GaB3N2P2 (Imm2)

This crystal was derived from AlB3N2P2 (Imm2; itself made from BN by substitution) by replacing Al by Ga.

Method
PBE+D3(BJ): plane-wave DFT (our DFT code), gave the structure
PBE0@PBE: hybrid DFT (GPAW), at the PBE+D3(BJ) geometry
PET-OMat-S+D3(BJ): machine-learned potential, relaxed for itself

Computing times, on virtual CPUs of a shared Intel Xeon (Granite Rapids) server
Method | k-points | One run
PBE+D3(BJ) (our DFT code) | 8×8×8 | 68 s on 1 CPU
r2SCAN+rVV10 (VASP) | 8×8×8 | not given
PBE0@PBE (GPAW) | 5×5×5 | not given
PET-OMat-S+D3(BJ) | n/a | under 1 s on 1 CPU
One run is the wall time to compute the 8-atom cell from scratch, at fixed geometry with those k-points, plus any analysis of its bands, orbitals and charges, which differs between methods.

The formation energy's elemental references include orthorhombic P.

Structure
The crystal is orthorhombic (Imm2). Its primitive cell in JSON:
{"lattice_angstrom": [[-3.0008, 0.0, 0.0], [0.0, 0.0, -5.092], [1.5004, -7.4528, -2.546]], "species": ["B", "B", "B", "N", "N", "Ga", "P", "P"], "fractional": [[0.0, 0.0002, 0.0], [0.2564, 0.4007, 0.5128], [0.7436, 0.9135, 0.4872], [0.5, 0.1359, 0.0], [0.0, 0.7194, 0.0], [0.5, 0.507, 0.0], [0.7932, 0.5351, 0.5864], [0.2068, 0.1215, 0.4136]]}

Properties
Method | Band gap (eV) | Formation energy (eV/atom) | Volume per atom (Å³) | Bulk modulus (GPa)
PBE+D3(BJ) | 1.25 | −0.041 | 14.24 | n/a
PBE0@PBE | 2.86 | n/a | n/a | n/a
PET-OMat-S+D3(BJ) | n/a | −0.065 | 13.96 | 56

In PBE+D3(BJ) the gap is indirect; the valence edge is mainly B p and P p; the conduction edge is mainly B p.

Stability
At 0 K, PBE+D3(BJ) finds a vibration that is very soft or unstable.